Relaxed structures: YCd3

In YCd3 at 3 GPa, every Cd atom was replaced by Mg, Zn or In. Each began in the structure of YCd3, and the atoms and the lattice relaxed at 3 GPa within its symmetry.

YCd3 (Fm-3m), at 3 GPa, relaxed in PBEsol (GPAW):
{"group": "Fm-3m", "cell": {"a": 6.939}, "sites": [["Cd", "4b", 0, 0, 0.5], ["Cd", "8c", 0.25, 0.25, 0.25], ["Y", "4a", 0, 0, 0]]}

YMg3 (Fm-3m), at 3 GPa, relaxed in r2SCAN (VASP):
{"group": "Fm-3m", "cell": {"a": 7.152}, "sites": [["Mg", "4b", 0, 0, 0.5], ["Mg", "8c", 0.25, 0.25, 0.25], ["Y", "4a", 0, 0, 0]]}

YMg3 (Fm-3m), at 3 GPa, relaxed in PBEsol (GPAW):
{"group": "Fm-3m", "cell": {"a": 7.098}, "sites": [["Mg", "4b", 0, 0, 0.5], ["Mg", "8c", 0.25, 0.25, 0.25], ["Y", "4a", 0, 0, 0]]}

YZn3 (Fm-3m), at 3 GPa, relaxed in r2SCAN (VASP):
{"group": "Fm-3m", "cell": {"a": 6.485}, "sites": [["Y", "4a", 0, 0, 0], ["Zn", "4b", 0, 0, 0.5], ["Zn", "8c", 0.25, 0.25, 0.25]]}

YZn3 (Fm-3m), at 3 GPa, relaxed in PBEsol (GPAW):
{"group": "Fm-3m", "cell": {"a": 6.426}, "sites": [["Y", "4a", 0, 0, 0], ["Zn", "4b", 0, 0, 0.5], ["Zn", "8c", 0.25, 0.25, 0.25]]}

YIn3 (Fm-3m), at 3 GPa, relaxed in r2SCAN (VASP):
{"group": "Fm-3m", "cell": {"a": 7.347}, "sites": [["In", "4b", 0, 0, 0.5], ["In", "8c", 0.25, 0.25, 0.25], ["Y", "4a", 0, 0, 0]]}

YIn3 (Fm-3m), at 3 GPa, relaxed in PBEsol (GPAW):
{"group": "Fm-3m", "cell": {"a": 7.251}, "sites": [["In", "4b", 0, 0, 0.5], ["In", "8c", 0.25, 0.25, 0.25], ["Y", "4a", 0, 0, 0]]}
